Crystal record: TaNbAl6 (C2)

This crystal was derived from TaNbAl6 (C2/m; itself made from TaAl3 by substitution) by rearranging the Nb and Ta atoms into a pattern of space group C2.

Method
PBEsol: plane-wave DFT (Quantum ESPRESSO), gave the structure
MACE-MPA-0: machine-learned potential, relaxed for itself
r2SCAN+rVV10: meta-GGA DFT (VASP), at the PBEsol geometry

Computing times, on virtual CPUs of a shared server
Method | k-points | One run
PBEsol (Quantum ESPRESSO) | 4×4×4 | 3 min on 16 CPUs
r2SCAN+rVV10 (VASP) | 4×4×4 | not given
MACE-MPA-0 | n/a | under 1 s on 1 CPU
One run is the wall time to compute the 24-atom cell from scratch, at fixed geometry with those k-points, plus any analysis of its bands, orbitals and charges, which differs between methods.

The density of states is a broadened average over interpolated bands, and can be 20% or more from the value at the Fermi level itself. The k-mesh alone can make changes of about 3% in the density of states, so its trend here is hardly resolved.

Structure
The crystal is monoclinic, C2 (No. 5), with a = 9.347 Å, b = 11.468 Å, c = 7.650 Å, β = 114.2°. Its sites are Al 4c (0.000, 0.4999, 0.250), 4c (0.000, 0.1658, 0.250), 4c (0.000, 0.8333, 0.250), 4c (0.249, 0.4995, 0.125), 4c (0.250, 0.1666, 0.125), 4c (0.250, 0.8329, 0.125), 4c (0.250, 0.4995, 0.625), 4c (0.250, 0.1666, 0.625), 4c (0.249, 0.3329, 0.375); Nb 2b (0, 0.9994, 1/2), 2b (0, 2/3, 1/2), 2a (0, 0.9996, 0); Ta 2b (0, 0.3329, 1/2), 2a (0, 0.6667, 0), 2a (0, 0.3327, 0).

Properties
Method | Formation energy (eV/atom) | Volume per atom (Å³) | Bulk modulus (GPa) | Density of states within 0.4 eV of E_F (states/eV per atom)
PBEsol | −0.378 | 15.59 | n/a | 0.17
MACE-MPA-0 | −0.392 | 15.34 | 161 | n/a
r2SCAN+rVV10 | n/a | n/a | n/a | 0.13

It has no band gap in PBEsol, and the states at the Fermi level are mainly Nb d and Ta d.

Stability
At 0 K, MACE-MPA-0 finds no imaginary vibration at the zone centre.